Computed properties of ZnGeSe2 (P3m1)

The starting structure is a calculated one from the Alexandria database (agm002032398).

VASP relaxed the cell in r2SCAN+rVV10, with PBE PAW potentials (Zn, Ge_d, Se), a 500 eV cutoff, Gaussian smearing of 0.02 eV. That geometry also served for the hybrid HSE06 (VASP).

Computing times, on virtual CPUs of a shared Intel Xeon server
Method | k-points | One run
r2SCAN+rVV10 (VASP) | 8×8×4 | 3.2 min on 1 CPU
revM06 (VASP) | 4×4×2 | 3 min on 1 CPU
HSE06 (VASP) | 4×4×2 | 2.4 min on 1 CPU
One run is the wall time to compute the 4-atom cell from scratch, at fixed geometry with those k-points, plus any analysis of its bands, orbitals and charges, which differs between methods.

A mobility here is the drift mobility that phonons alone allow, with no impurities, defects or alloy disorder; a Hall mobility can be 0.6 to 2 times that. It is from the Boltzmann equation at the r2SCAN+rVV10 geometry, with bands fitted to a separate HSE06 run and spin–orbit coupling added. The phonons and couplings are PBEsol's, as the program for them takes no meta-GGA. The phonons are adjusted to match the speeds of sound and zone-centre vibrations of r2SCAN+rVV10 (VASP), and PBEsol's permittivity is lowered by a rule tuned to measured ones. In tests with r2SCAN the mobility was 0.7 to 1.2 times the highest measured one for the purest crystals (Si, Ge, GaAs and InP). Across 33 crystals this ratio was typically 1.3, as it was with PBEsol, and between 0.8 and 5 in four cases out of five. A change of under about 10% can be numerical.

The crystal is trigonal (P3m1). Its primitive cell in POSCAR format:
ZnGeSe2
1.0
3.9578 0 0
-1.9789 3.4276 0
0 0 6.8277
Zn Ge Se
1 1 2
Direct
0 0 0.0001
0.3333 0.6667 0.4456
0 0 0.6382
0.6667 0.3333 0.1272

Property | Method and value
Band gap (eV) | r2SCAN+rVV10 gives 1.31, HSE06 gives 1.67
Formation energy (eV/atom) | r2SCAN+rVV10 gives −0.451
Volume per atom (Å³) | r2SCAN+rVV10 gives 23.16
Electron mobility at 300 K (mean over directions), in cm²/(V s) | r2SCAN+rVV10 gives 114

In r2SCAN+rVV10 the gap is indirect; the valence edge is mainly Se p and Ge s; the conduction edge is mainly Ge p, Se s and Zn s. revM06 typically makes a semiconductor's gap 1.3 eV too wide. The hybrid revM06 in the program VASP disagrees on the band gap, giving 3.06 eV.

At 0 K, r2SCAN+rVV10 finds no imaginary vibration at the zone centre.